CaYPd4Mg2 (P-6m2)

This crystal was derived from CaYPd4In2 (P-6m2) by replacing In by Mg.

How was it computed?
We optimised the atoms and lattice with plane-wave r2SCAN in our DFT code, keeping the symmetry. For comparison we relaxed it with PBEsol (our DFT code) and the machine-learned potential MACE-MPA-0.

Computing times, on virtual CPUs of a shared AMD EPYC server
Method | k-points | One run
r2SCAN (our DFT code) | 9×9×4 | 74 s on 1 CPU
PBEsol (our DFT code) | 9×9×4 | 46 s on 1 CPU
SCAN (VASP) | 9×9×4 | not given
HSE06 (our DFT code) | 7×7×3 | 63 s on 4 CPUs
MACE-MPA-0 | n/a | under 1 s on 1 CPU
One run is the wall time to compute the 8-atom cell from scratch, at fixed geometry with those k-points, plus any analysis of its bands, orbitals and charges, which differs between methods.

The resistivity is only the part that phonons cause in a perfect, ordered crystal, by the Boltzmann equation with harmonic phonons and no thermal expansion. In tests, half of 74 compounds measured 1.1 to 2 times r2SCAN's value, or 1.2 to 2.1 times PBEsol's, in part from their defects. A quarter measured more, carbides often several times as much, and a few about a third less than was computed. The mean over directions is the inverse of the mean conductivity, and is near a polycrystal's value.

Where are the atoms?
data_CaYPd4Mg2
_symmetry_space_group_name_H-M 'P-6m2'
_symmetry_Int_Tables_number 187
_cell_length_a 4.506
_cell_length_b 4.506
_cell_length_c 9.018
_cell_angle_alpha 90
_cell_angle_beta 90
_cell_angle_gamma 120
loop_
_atom_site_label
_atom_site_fract_x
_atom_site_fract_y
_atom_site_fract_z
Ca1 0.6667 0.3333 0
Y1 0 0 0.5
Pd1 0.6667 0.3333 0.3385
Pd2 0 0 0.1732
Mg1 0.3333 0.6667 0.2491

What does the calculation predict?
Property | r2SCAN | PBEsol | MACE-MPA-0
Formation energy (eV/atom) | −0.743 | −0.704 | −0.753
Volume per atom (Å³) | 19.82 | 19.34 | 20.35
Resistivity from phonons at 300 K (mean over directions), in μΩ cm | 11.6 | 11.6 | n/a
Bulk modulus (GPa) | n/a | 80 | 60

It has no band gap in r2SCAN. It has none in HSE06 either.

What is known of its stability?
At 0 K, r2SCAN finds no imaginary vibration in a supercell of 144 atoms.